Monoclinic CdZnAl2Ga2O8 from first principles

This crystal was built from CdZnGa4O8 (C2/m; itself made from CdIn2O4 by substitution) by replacing 50% of the Ga by Al in an ordered pattern.

How was it computed?
We optimised the atoms and lattice with plane-wave PBE in VASP, keeping the symmetry. We then ran the hybrid HSE06@PBE (GPAW) and r2SCAN (GPAW) on the result. For comparison we relaxed it with the machine-learned potential MACE-MPA-0.

Computing times, on virtual CPUs of a shared server
Method | k-points | One run
PBE (VASP) | 5×5×5 | not given
r2SCAN (GPAW) | 5×5×5 | 8 min on 8 CPUs
HSE06@PBE (GPAW) | 3×3×3 | 5.6 min on 4 CPUs
MACE-MPA-0 | n/a | under 1 s on 1 CPU
One run is the wall time to compute the 14-atom cell from scratch, at fixed geometry with those k-points, plus any analysis of its bands, orbitals and charges, which differs between methods.

Where are the atoms?
{"space_group": "C2/m (No. 12)", "abc_angstrom": [10.256, 6.078, 5.905], "angles": [90, 124.31, 90], "sites": [["O", "4i", 0.7421, 0, 0.2426], ["O", "4i", 0.2642, 0, 0.2777], ["O", "8j", 0.015, 0.2615, 0.2786], ["Zn", "2c", 0, 0, 0.5], ["Al", "4i", 0.3878, 0, 0.1431], ["Ga", "4f", 0.25, 0.25, 0.5], ["Cd", "2a", 0, 0, 0]]}

Al has 4 O at 1.81 to 1.88 Å; Zn has 6 O at 2.12 to 2.18 Å; Cd has 6 O at 2.23 to 2.24 Å.

What does the calculation predict?
Property | Method and value
Band gap (eV) | PBE gives 1.64, HSE06@PBE gives 3.25, r2SCAN gives 2.22
Formation energy (eV/atom) | PBE gives −1.965, MACE-MPA-0 gives −2.125
Volume per atom (Å³) | PBE gives 10.86, MACE-MPA-0 gives 10.84
Bulk modulus (GPa) | MACE-MPA-0 gives 178
Harmonic-mean electron mass (m_e) | PBE gives 0.258

In PBE the gap is direct; the valence edge is mainly O p.

What is known of its stability?
At 0 K, MACE-MPA-0 finds no imaginary vibration at the zone centre. Its PBE energy of mixing from CdZnGa4O8 and CdZnAl4O8 in the C2/m structure is +17 meV/atom.